Relaxed structures: Pb2ZrTiO6

One point defect at a time was put into Pb2ZrTiO6: O vacancy (next to 1 Zr); Li interstitial. The perfect cell has 30 atoms. Its lattice was held, and the atoms relaxed.

A neutral O vacancy (next to 1 Zr) in Pb2ZrTiO6 (Amm2), 30-atom cell, relaxed in PBE (VASP):
29
Lattice="4.0266 -4.0142 4.4391 -4.0266 4.0142 4.4391 -4.0266 -8.0283 0" pbc="T T T"
Ti -2.135 -4.027 0.431
O -2.069 -3.933 2.196
O -2.045 -0.128 2.21
Pb -0.055 -1.782 2.696
Pb -3.972 -6.18 2.826
Pb -0.05 -6.156 2.783
Pb -3.901 -1.753 2.83
O -1.983 -6.159 4.33
O 1.982 -6.137 4.324
O -3.996 -4.139 4.34
O 0.007 -4.087 4.261
O -3.955 -8.068 4.429
O -5.904 -6.146 4.366
Zr -6.061 -3.92 4.357
O -1.967 -9.949 4.469
O -0.007 -8.044 4.488
O -1.998 -1.917 4.464
O -3.961 0.043 4.485
O -5.924 -1.939 4.619
O -3.996 3.736 4.56
Zr -1.984 -4.009 4.727
Zr 2.022 -3.993 4.666
Ti -2.053 -8.042 4.9
Ti -2.019 0.035 4.89
O -1.978 -8.059 6.708
O -1.931 -4.052 6.688
O -1.95 0.101 6.667
Pb -4.478 -5.564 6.944
Pb -0.102 -2.219 7.309

A neutral Li interstitial in Pb2ZrTiO6 (Amm2), 30-atom cell, spin-polarized, relaxed in PBE (VASP):
31
Lattice="4.0266 -4.0142 4.4391 -4.0266 4.0142 4.4391 -4.0266 -8.0283 0" pbc="T T T"
Ti -2.013 -3.944 0.521
O -2.083 -7.973 2.276
O -2.013 -3.944 2.29
O -1.944 0.084 2.276
Pb -4.072 -6.091 2.887
Pb 0.061 -5.959 2.861
Pb -4.087 -1.929 2.861
Pb 0.045 -1.798 2.887
O 0.038 -3.952 4.326
O -4.064 -3.937 4.326
O -1.979 -9.878 4.408
O -2.013 -6.006 4.363
O 2.055 -6.033 4.43
O -6.081 -1.855 4.43
O -2.013 -1.882 4.363
O -2.047 1.989 4.408
O 0.018 -7.884 4.502
O -4.044 -0.004 4.502
O -4.027 -7.958 4.577
Zr -6.097 -3.955 4.743
Zr -2.013 -3.944 4.691
Zr 2.07 -3.933 4.743
Ti -1.991 -7.924 4.838
Ti -2.036 0.036 4.838
Li -4.027 -7.958 6.56
O -2.044 -7.904 6.622
O -1.982 0.015 6.622
O -2.013 -3.944 6.681
Pb -3.984 -5.487 7.334
Pb -0.043 -2.401 7.334
O -4.027 -7.958 8.583
